Orthorhombic Pb2TaNbO7 from first principles

Pb2TaNbO7 was derived from Sr2Ta2O7 (Cmcm) by replacing 50% of the Ta by Nb in an ordered pattern, then replacing Sr by Pb.

Method
We optimised the atoms and lattice with plane-wave r2SCAN in VASP, keeping the symmetry. We then ran the hybrid HSE06 (VASP) on the result. For comparison we relaxed it with PBEsol (VASP).

Computing times, on virtual CPUs of a shared Intel Xeon server
Method | k-points | One run
r2SCAN (VASP) | 5×4×5 | 3.7 min on 8 CPUs
PBEsol (VASP) | 5×4×5 | 2.8 min on 6 CPUs
SCAN+rVV10 (VASP) | 5×4×5 | 4.7 min on 8 CPUs
HSE06 (VASP) | 3×2×3 | 17 min on 16 CPUs
One run is the wall time to compute the 22-atom cell from scratch, at fixed geometry with those k-points, plus any analysis of its bands, orbitals and charges, which differs between methods.

A machine-learned potential finds that this structure, once disturbed, distorts and gains at least 9 meV per atom. Spin-orbit coupling is left out of the properties listed below, though the crystal holds Pb.

Properties
Property | r2SCAN | HSE06 | PBEsol
Band gap (eV) | 2.57 | 3.30 | 2.05
Formation energy (eV/atom) | −2.466 | n/a | −2.303
Volume per atom (Å³) | 14.06 | n/a | 13.96
Harmonic-mean electron mass (m_e) | 1.070 | n/a | 1.032

In r2SCAN the gap is indirect; the valence edge is mainly O p and Pb s; the conduction edge is mainly Nb d and Ta d.

Stability
At 0 K, the machine-learned potential SevenNet-l3i5 finds it unstable, with imaginary vibration at the zone centre (down to 118i cm⁻¹).

Structure
data_Pb2TaNbO7
_symmetry_space_group_name_H-M 'Amm2'
_symmetry_Int_Tables_number 38
_cell_length_a 5.764
_cell_length_b 3.991
_cell_length_c 26.893
_cell_angle_alpha 90
_cell_angle_beta 90
_cell_angle_gamma 90
loop_
_atom_site_label
_atom_site_fract_x
_atom_site_fract_y
_atom_site_fract_z
O1 0.2529 0 0.0008
O2 0 0 0.5505
O3 0.5 0 0.4501
O4 0 0 0.3486
O5 0.5 0 0.6517
O6 0.2439 0 0.8988
O7 0.2541 0 0.1022
O8 0.2321 0 0.7898
O9 0.2675 0 0.2104
Pb1 0 0 0.7104
Pb2 0.5 0 0.2882
Pb3 0 0 0.4425
Pb4 0.5 0 0.5543
Nb1 0 0 0.8379
Ta1 0.5 0 0.1611
Nb2 0 0 0.0561
Ta2 0.5 0 0.9447